Relaxed structures: GaAlN2

In GaAlN2, one N atom in 16 was replaced by O, P or S. All runs used one cell of 32 atoms, in which the atoms and the lattice relaxed.

O substituting for N in GaAlN2 (P-4m2), 1 in 16, relaxed in PBE (VASP):
{"group": "Fmm2", "cell": {"a": 12.696, "b": 12.725, "c": 8.97}, "sites": [["Al", "8d", 0.1248, 0, 0.6255], ["Al", "8d", 0.1275, 0, 0.1213], ["Al", "16e", 0.1257, 0.2494, 0.126], ["Ga", "8c", 0, 0.1243, 0.8743], ["Ga", "8c", 0, 0.1306, 0.3811], ["Ga", "16e", 0.2499, 0.1253, 0.8743], ["N", "4a", 0, 0, 0.7434], ["N", "8b", 0.25, 0.25, 0.2441], ["N", "8c", 0, 0.2496, 0.2439], ["N", "8d", 0.2491, 0, 0.2442], ["N", "16e", 0.1247, 0.1249, 0.0064], ["N", "16e", 0.1255, 0.125, 0.5067], ["O", "4a", 0, 0, 0.2339]]}

P substituting for N in GaAlN2 (P-4m2), 1 in 16, relaxed in PBE (VASP):
{"group": "Fmm2", "cell": {"a": 12.833, "b": 12.869, "c": 9.051}, "sites": [["Al", "8c", 0, 0.1219, 0.1253], ["Al", "8c", 0, 0.143, 0.6423], ["Al", "16e", 0.2487, 0.1261, 0.6224], ["Ga", "8d", 0.1223, 0, 0.8744], ["Ga", "8d", 0.1401, 0, 0.3588], ["Ga", "16e", 0.1264, 0.248, 0.3782], ["N", "4a", 0, 0, 0.0059], ["N", "8b", 0.25, 0.25, 0.0062], ["N", "8c", 0, 0.2441, 0.0066], ["N", "8d", 0.2454, 0, 0.0053], ["N", "16e", 0.1271, 0.1282, 0.7492], ["N", "16e", 0.1276, 0.1275, 0.2387], ["P", "4a", 0, 0, 0.5024]]}

S substituting for N in GaAlN2 (P-4m2), 1 in 16, relaxed in PBE (VASP):
{"group": "Fmm2", "cell": {"a": 12.826, "b": 12.88, "c": 9.06}, "sites": [["Al", "8c", 0, 0.1233, 0.1259], ["Al", "8c", 0, 0.1459, 0.6458], ["Al", "16e", 0.2489, 0.1255, 0.6238], ["Ga", "8d", 0.1236, 0, 0.874], ["Ga", "8d", 0.147, 0, 0.3526], ["Ga", "16e", 0.1252, 0.2487, 0.3768], ["N", "4a", 0, 0, 0.0064], ["N", "8b", 0.25, 0.25, 0.0061], ["N", "8c", 0, 0.2457, 0.0066], ["N", "8d", 0.2468, 0, 0.0074], ["N", "16e", 0.1265, 0.1274, 0.2404], ["N", "16e", 0.1267, 0.1269, 0.7478], ["S", "4a", 0, 0, 0.5016]]}
